Relaxed structures: Mo3Fe3Ga2

In Mo3Fe3Ga2, every Ga atom was replaced by Al, In or Sn. Each began in the structure of Mo3Fe3Ga2, and the atoms and the lattice relaxed within its symmetry.

Mo3Fe3Al2 (R-3m), held on the lattice of Mo3Fe3Ga2, spin-polarized, relaxed in PBEsol (VASP):
{"group": "R-3m", "cell": {"a": 4.19, "c": 20.528}, "sites": [["Al", "6c", 0, 0, 0.242], ["Fe", "3a", 0, 0, 0], ["Fe", "6c", 0, 0, 0.1242], ["Mo", "3b", 0, 0, 0.5], ["Mo", "6c", 0, 0, 0.3709]]}
